Crystal record: GeCN2O (Cc)

GeCN2O was derived from GeSiN2O (Cc; itself made from Si2N2O by substitution) by replacing Si by C.

Method
The geometry is from PBEsol (GPAW, 850 eV cutoff) under symmetry constraints. Single-point runs followed with the hybrid HSE06 (VASP). Values from the machine-learned potential SevenNet-l3i5 follow a separate relaxation.

Computing times, on virtual CPUs of a shared server
Method | k-points | One run
PBEsol (GPAW) | 6×6×5 | 2.4 min on 4 CPUs
r2SCAN (VASP) | 6×6×5 | not given
HSE06 (VASP) | 3×3×3 | not given
SevenNet-l3i5 | n/a | 1.3 s on 1 CPU
One run is the wall time to compute the 10-atom cell from scratch, at fixed geometry with those k-points, plus any analysis of its bands, orbitals and charges, which differs between methods.

The HSE06 k-mesh misses a band edge, which was reached by a step of 0.11 eV along the PBEsol bands. The formation energy's elemental references include diamond-cubic C.

Properties
Method | Band gap (eV) | Formation energy (eV/atom) | Volume per atom (Å³) | Bulk modulus (GPa)
PBEsol | 4.02 | −0.264 | 9.73 | n/a
HSE06 | 5.76 | n/a | n/a | n/a
SevenNet-l3i5 | n/a | −0.164 | 10.02 | 107

In PBEsol the gap is indirect; the valence edge is mainly N p.

Stability
At 0 K, SevenNet-l3i5 finds no imaginary vibration in a supercell of 80 atoms.

Structure
The crystal is monoclinic (Cc). Its primitive cell in JSON:
{"lattice_angstrom": [[-4.9397, 0.0031, 0.0512], [-2.2179, 4.4137, 0.0512], [0.0944, -0.0583, -4.4654]], "species": ["N", "N", "N", "N", "O", "O", "C", "C", "Ge", "Ge"], "fractional": [[0.7136, 0.9062, 0.4091], [0.3812, 0.0297, 0.8187], [0.9062, 0.7136, 0.9091], [0.0297, 0.3812, 0.3187], [0.7188, 0.2346, 0.8197], [0.2346, 0.7188, 0.3197], [0.6911, 0.9738, 0.7392], [0.9738, 0.6911, 0.2392], [0.3475, 0.0035, 0.2206], [0.0035, 0.3475, 0.7206]]}